Sn3Si2GeO12 (P1)

This crystal was derived from SnSiO4 (P2; itself made from SiO2 by substitution) by replacing 33.3% of the Si by Ge in an ordered pattern.

VASP relaxed the cell in PBE, with PBE PAW potentials (O, Si, Ge_d, Sn_d), a 520 eV cutoff, Gaussian smearing of 0.02 eV. That geometry also served for the hybrid HSE06@PBE (GPAW). A copy was also relaxed with the machine-learned potential MACE-MPA-0.

Computing times, on virtual CPUs of a shared server
Method | k-points | One run
PBE (VASP) | 4×4×3 | not given
r2SCAN+D3(BJ) (VASP) | 4×4×3 | not given
HSE06@PBE (GPAW) | 2×3×1 | 2.5 min on 4 CPUs
MACE-MPA-0 | n/a | under 1 s on 1 CPU
One run is the wall time to compute the 18-atom cell from scratch, at fixed geometry with those k-points, plus any analysis of its bands, orbitals and charges, which differs between methods.

Triclinic, P1 (No. 1), with a = 5.172 Å, b = 5.916 Å, c = 9.450 Å, α = 88.4°, β = 89.6°, γ = 89.6°
O (0.152, 0.958, 0.822), (0.177, 0.274, 0.583), (0.721, 0.647, 0.640), (0.266, 0.441, 0.868), (0.648, 0.720, 0.963), (0.629, 0.147, 0.729), (0.565, 0.862, 0.275), (0.627, 0.282, 0.044), (0.264, 0.587, 0.132), (0.707, 0.341, 0.369), (0.131, 0.723, 0.395), (0.112, 0.021, 0.177)
Ge (0.297, 0.210, 0.752)
Si (0.454, 0.508, 0.002), (0.264, 0.796, 0.245)
Sn (0.794, 0.859, 0.790), (0.760, 0.130, 0.215), (0.931, 0.493, 0.500)

Property | PBE | HSE06@PBE | MACE-MPA-0
Band gap (eV) | 2.47 | 4.22 | n/a
Formation energy (eV/atom) | −1.849 | n/a | −2.023
Volume per atom (Å³) | 16.06 | n/a | 16.14
Bulk modulus (GPa) | n/a | n/a | 24

In PBE the gap is direct; the valence edge is mainly O p; the conduction edge is mainly Sn s, O p and O s. The force field rigid-ion Morse has no result, as it relaxes the crystal to another structure.

At 0 K, MACE-MPA-0 finds no imaginary vibration in a supercell of 72 atoms.